Relaxed structures: FeCl3

Sheets with different numbers of (0001) layers were taken from layered FeCl3, stacked as in the bulk. Each sheet stands free in vacuum, and its atoms and in-plane lattice relaxed.

FeCl3 (P312), spin-polarized, relaxed in rev-vdW-DF2 (VASP):
{"group": "P312", "cell": {"a": 6.034, "c": 17.237}, "sites": [["Cl", "6l", 0.0002, 0.3511, 0.5879], ["Cl", "6l", 0.0191, 0.3332, 0.9205], ["Cl", "6l", 0.3531, 0.0004, 0.2533], ["Fe", "1a", 0, 0, 0], ["Fe", "1c", "1/3", "2/3", 0], ["Fe", "2h", "1/3", "2/3", 0.3326], ["Fe", "2i", "2/3", "1/3", 0.3332]]}

A sheet of FeCl3 (P312), 1 layer, spin-polarized, relaxed in rev-vdW-DF2 (VASP):
8
Lattice="6.0493 0 0 -3.0247 5.2388 0 0 0 15.7398" pbc="T T F"
Cl 4.101 0.118 6.494
Cl 1.076 1.628 6.494
Cl 3.897 3.493 6.494
Fe 0 0 7.87
Fe 3.025 1.746 7.87
Cl 1.948 0.118 9.246
Cl 4.973 1.628 9.246
Cl 2.153 3.493 9.246

A sheet of FeCl3 (P312), 2 layers, spin-polarized, relaxed in rev-vdW-DF2 (VASP):
16
Lattice="6.0421 0 0 -3.021 5.2326 0 0 0 21.4724" pbc="T T F"
Cl 4.094 0.117 6.463
Cl 1.075 1.629 6.463
Cl 3.894 3.487 6.463
Fe 0 0 7.836
Fe 3.021 1.744 7.846
Cl 1.952 0.104 9.212
Cl 4.976 1.639 9.212
Cl 2.135 3.49 9.212
Cl 1.065 1.85 12.262
Cl -1.951 3.385 12.262
Cl 0.886 5.23 12.262
Fe 3.021 1.744 13.62
Fe 0 3.488 13.646
Cl 2.148 0.002 15.011
Cl 4.966 1.859 15.011
Cl 1.949 3.371 15.011
